Trigonal Co3CuAl6 from first principles

This crystal was derived from Ni3CuAl6 (P3m1; itself made from Al3Ni2 by substitution) by replacing Ni by Co.

We optimised the atoms and lattice with plane-wave r2SCAN in VASP, keeping the symmetry. For comparison we relaxed it with the machine-learned potential MACE-MPA-0.

Computing times, on virtual CPUs of a shared Intel Xeon server
Method | k-points | One run
r2SCAN (VASP) | 10×10×4 | not given
r2SCAN (GPAW) | 10×10×4 | 2.5 min on 8 CPUs
rMS-RPBEl (VASP) | 10×10×4 | not given
MACE-MPA-0 | n/a | under 1 s on 1 CPU
One run is the wall time to compute the 10-atom cell from scratch, at fixed geometry with those k-points, plus any analysis of its bands, orbitals and charges, which differs between methods.

The properties listed below are for a state with no moment on Co. The density of states is a broadened average over interpolated bands, and can be 20% or more from the value at the Fermi level itself.

Property | Method and value
Formation energy (eV/atom) | r2SCAN gives −0.385, MACE-MPA-0 gives −0.436
Volume per atom (Å³) | r2SCAN gives 13.59, MACE-MPA-0 gives 13.91
Bulk modulus (GPa) | MACE-MPA-0 gives 134
Density of states at E_F (states/eV per atom) | r2SCAN gives 0.62

It has no band gap in r2SCAN, and the states at the Fermi level are mainly Co d. RPA@r2SCAN in the program VASP has no result, as it didn't converge within the allowed steps.

At 0 K, MACE-MPA-0 finds no imaginary vibration in a supercell of 40 atoms.

The crystal is trigonal (P3m1). Its primitive cell in extended XYZ format, in Å:
10
Lattice="3.4701 0 -2.0035 -3.4701 0 -2.0035 0 9.7717 0" pbc="T T T"
Al -1.157 0.222 -2.003
Al 1.157 3.152 -2.003
Al 0 1.767 0
Al -1.157 4.855 -2.003
Al 1.157 7.994 -2.003
Al 0 6.526 0
Co 1.157 0.662 -2.003
Co 0 4.163 0
Co 1.157 5.584 -2.003
Cu 0 9.049 0